Computed properties of Ba2NbPbO6 (P4/mmm)

This crystal was derived from Ba2TiPbO6 (P4/mmm; itself made from BaTiO3 by substitution) by replacing Ti by Zr, then replacing Zr by Nb.

How was it computed?
The geometry is from PBE (VASP, 520 eV cutoff) under symmetry constraints. Values from the machine-learned potential MACE-MPA-0 follow a separate relaxation.

Computing times, on virtual CPUs of a shared server
Method | k-points | One run
PBE (VASP) | 7×7×4 | 3.2 min on 1 CPU
MACE-MPA-0 | n/a | 1 s on 1 CPU
One run is the wall time to compute the 10-atom cell from scratch, at fixed geometry with those k-points, plus any analysis of its bands, orbitals and charges, which differs between methods.

A machine-learned potential finds that this structure, once disturbed, distorts and gains at least 54 meV per atom. The density of states is a broadened average over interpolated bands, and can be 20% or more from the value at the Fermi level itself.

Where are the atoms?
data_Ba2NbPbO6
_symmetry_space_group_name_H-M 'P4/mmm'
_symmetry_Int_Tables_number 123
_cell_length_a 4.278
_cell_length_b 4.278
_cell_length_c 8.731
_cell_angle_alpha 90
_cell_angle_beta 90
_cell_angle_gamma 90
loop_
_atom_site_label
_atom_site_fract_x
_atom_site_fract_y
_atom_site_fract_z
O1 0 0.5 0
O2 0 0 0.2791
O3 0 0.5 0.5
Nb1 0 0 0.5
Ba1 0.5 0.5 0.2482
Pb1 0 0 0

What does the calculation predict?
Formation energy (eV/atom): PBE gives −2.330, MACE-MPA-0 gives −2.440
Volume per atom (Å³): PBE gives 15.98, MACE-MPA-0 gives 16.18
Bulk modulus (GPa): MACE-MPA-0 gives 110
Density of states at E_F (states/eV per atom): PBE gives 0.09

It has no band gap in PBE, and the states at the Fermi level are mainly Nb d and O p.

What is known of its stability?
At 0 K, MACE-MPA-0 finds it unstable, with imaginary vibration at the zone centre (down to 238i cm⁻¹).